GePBr (F-43m)

GePBr was built from SnPBr (F-43m; itself made from SnS2 by substitution) by replacing Sn by Ge.

How was it computed?
GPAW relaxed the cell in PBE, with GPAW's PBE PAW data sets, plane waves to 550 eV, Gaussian smearing of 0.1 eV. A copy was also relaxed with the machine-learned potential PET-OMAD-S.

Computing times, on virtual CPUs of a shared server
Method | k-points | One run
PBE (GPAW) | 5×5×5 | 2.9 min on 2 CPUs
PET-OMAD-S | n/a | under 1 s on 1 CPU
One run is the wall time to compute the 12-atom cell from scratch, at fixed geometry with those k-points, plus any analysis of its bands, orbitals and charges, which differs between methods.

A machine-learned potential finds that this structure, once disturbed, distorts and gains at least 179 meV per atom. The density of states is a broadened average over interpolated bands, and can be 20% or more from the value at the Fermi level itself. The orbitals' densities at the program's own Fermi level add up to more than the PBE density of states. Two such values in three are over 10% too low, and some by half. The formation energy's elemental references include the Br2 molecule and orthorhombic P. A review of the runs doubts the density of states, as the average over energy may be centred away from the program's own Fermi level.

Where are the atoms?
The crystal is cubic (F-43m). Its primitive cell in fractional coordinates:
a, b, c = 7.524, 7.524, 7.524 Å; α, β, γ = 60°, 60°, 60°
P 0.1269 0.1269 0.6194
P 0.6194 0.1269 0.1269
P 0.1269 0.1269 0.1269
P 0.1269 0.6194 0.1269
Br 0.621 0.621 0.1371
Br 0.1371 0.621 0.621
Br 0.621 0.621 0.621
Br 0.621 0.1371 0.621
Ge 0.3522 0.3522 0.9433
Ge 0.9433 0.3522 0.3522
Ge 0.3522 0.3522 0.3522
Ge 0.3522 0.9433 0.3522

What does the calculation predict?
Property | PBE | PET-OMAD-S
Formation energy (eV/atom) | 0.001 | −0.026
Volume per atom (Å³) | 25.10 | 23.19
Density of states within 0.4 eV of E_F (states/eV per atom) | 0.30 | n/a

It has no band gap in PBE, and the states at the Fermi level are mainly Br p and P p.

What is known of its stability?
At 0 K, PET-OMAD-S finds almost no stiffness against one strain.